Relaxed structures: Ge3Si3N8

Biaxial strain was applied to Ge3Si3N8 in the (100) plane. Positive strain is tensile. Indices refer to the conventional cell of the ordered crystal (Cc). On the hexagonal axes of the simpler crystal in which Si and Ge aren't told apart, (100) is of the type {11-20}. The atoms and the rest of the lattice relaxed, so that the only stress is the imposed one.

Ge3Si3N8 (Cc), -1% biaxial strain in the (100) plane, relaxed in PBE:
{"group": "Cc", "cell": {"a": 8.134, "b": 13.794, "c": 5.767, "beta": 90.7}, "sites": [["Ge", "4a", 0.169, 0.0807, 0.0075], ["Ge", "4a", 0.2884, 0.4586, 0.5145], ["Ge", "4a", 0.3317, 0.2424, 0.3096], ["N", "4a", 0.0101, 0.3391, 0.8568], ["N", "4a", 0.1473, 0.1645, 0.759], ["N", "4a", 0.1588, 0.1563, 0.2724], ["N", "4a", 0.1705, 0.4939, 0.2588], ["N", "4a", 0.2891, 0.3261, 0.5495], ["N", "4a", 0.3508, 0.3046, 0.0227], ["N", "4a", 0.3736, 0.0203, 0.0306], ["N", "4a", 0.4988, 0.4917, 0.0076], ["Si", "4a", 0.0369, 0.1317, 0.5074], ["Si", "4a", 0.2014, 0.2861, 0.8062], ["Si", "4a", 0.4735, 0.0384, 0.3011]]}

Ge3Si3N8 (Cc), +1% biaxial strain in the (100) plane, relaxed in PBE:
{"group": "Cc", "cell": {"a": 8.027, "b": 14.073, "c": 5.883, "beta": 90.55}, "sites": [["Ge", "4a", 0.1707, 0.2562, 0.1949], ["Ge", "4a", 0.2122, 0.042, 0.9831], ["Ge", "4a", 0.3301, 0.418, 0.4917], ["N", "4a", 0.125, 0.4803, 0.4673], ["N", "4a", 0.1497, 0.1948, 0.4793], ["N", "4a", 0.2129, 0.1739, 0.9547], ["N", "4a", 0.3274, 0.0031, 0.2356], ["N", "4a", 0.3415, 0.345, 0.2267], ["N", "4a", 0.3524, 0.3352, 0.7396], ["N", "4a", 0.4918, 0.1616, 0.6489], ["N", "4a", 0.4992, 0.4919, 0.9885], ["Si", "4a", 0.0279, 0.46, 0.1973], ["Si", "4a", 0.2977, 0.2143, 0.6981], ["Si", "4a", 0.4616, 0.3698, 0.9903]]}

Ge3Si3N8 (Cc), +2% biaxial strain in the (100) plane, relaxed in PBE:
{"group": "Cc", "cell": {"a": 7.976, "b": 14.212, "c": 5.941, "beta": 90.49}, "sites": [["Ge", "4a", 0.1718, 0.2557, 0.1968], ["Ge", "4a", 0.2125, 0.0423, 0.9821], ["Ge", "4a", 0.3297, 0.4175, 0.4914], ["N", "4a", 0.1242, 0.4805, 0.4665], ["N", "4a", 0.1499, 0.1947, 0.4801], ["N", "4a", 0.2138, 0.1739, 0.9565], ["N", "4a", 0.3264, 0.0018, 0.2332], ["N", "4a", 0.3417, 0.3457, 0.2263], ["N", "4a", 0.3523, 0.3351, 0.739], ["N", "4a", 0.4926, 0.1619, 0.6514], ["N", "4a", 0.4983, 0.492, 0.9869], ["Si", "4a", 0.0284, 0.4593, 0.1966], ["Si", "4a", 0.2973, 0.2145, 0.7], ["Si", "4a", 0.461, 0.3705, 0.9893]]}

Ge3Si3N8 (Cc), +2% biaxial strain in the (100) plane, other dimensions held, relaxed in PBE:
{"group": "Cc", "cell": {"a": 8.079, "b": 14.212, "c": 5.941, "beta": 90.64}, "sites": [["Ge", "4a", 0.1711, 0.2563, 0.1962], ["Ge", "4a", 0.212, 0.0423, 0.9819], ["Ge", "4a", 0.3298, 0.4182, 0.4909], ["N", "4a", 0.124, 0.4804, 0.4678], ["N", "4a", 0.1499, 0.1949, 0.4804], ["N", "4a", 0.2141, 0.1741, 0.9561], ["N", "4a", 0.3262, 0.0013, 0.2328], ["N", "4a", 0.3406, 0.346, 0.2249], ["N", "4a", 0.3539, 0.3351, 0.7383], ["N", "4a", 0.4921, 0.1618, 0.6526], ["N", "4a", 0.499, 0.492, 0.9871], ["Si", "4a", 0.0274, 0.4597, 0.1978], ["Si", "4a", 0.2981, 0.2144, 0.6996], ["Si", "4a", 0.4618, 0.3701, 0.9895]]}
